BaPbBr6 (R-3m)

BaPbBr6 was derived from BaPbF6 (R-3m) by replacing F by Br.

PBEsol: plane-wave DFT (VASP), gave the structure

Computing times, on virtual CPUs of a shared server
Method | k-points | One run
PBEsol (VASP) | 4×4×4 | 2 min on 1 CPU
SCAN (VASP) | 4×4×4 | 3.1 min on 2 CPUs
HSE06 (VASP) | 2×2×2 | 5.1 min on 1 CPU
One run is the wall time to compute the 8-atom cell from scratch, at fixed geometry with those k-points, plus any analysis of its bands, orbitals and charges, which differs between methods.

A machine-learned potential finds that this structure, once disturbed, distorts and gains at least 13 meV per atom. The formation energy's elemental references include the Br2 molecule.

The crystal is trigonal (R-3m). Its primitive cell in POSCAR format:
BaPbBr6
1.0
5.1919 2.9975 2.9319
-5.1919 2.9975 2.9319
0 -5.9951 2.9319
Br Ba Pb
6 1 1
Direct
0.6872 0.6872 0.0446
0.6872 0.0446 0.6872
0.3128 0.9554 0.3128
0.3128 0.3128 0.9554
0.9554 0.3128 0.3128
0.0446 0.6872 0.6872
0.5 0.5 0.5
0 0 0

Pb has 6 Br at 2.74 Å.

Formation energy (eV/atom): PBEsol gives −1.200
Volume per atom (Å³): PBEsol gives 34.22
Highest TO phonon at Γ (cm⁻¹): PBEsol gives 160

It has no band gap in PBEsol. The machine-learned potential SevenNet-0 has no result, as it relaxes the crystal to another structure.

At 0 K, PBEsol finds it unstable against strain.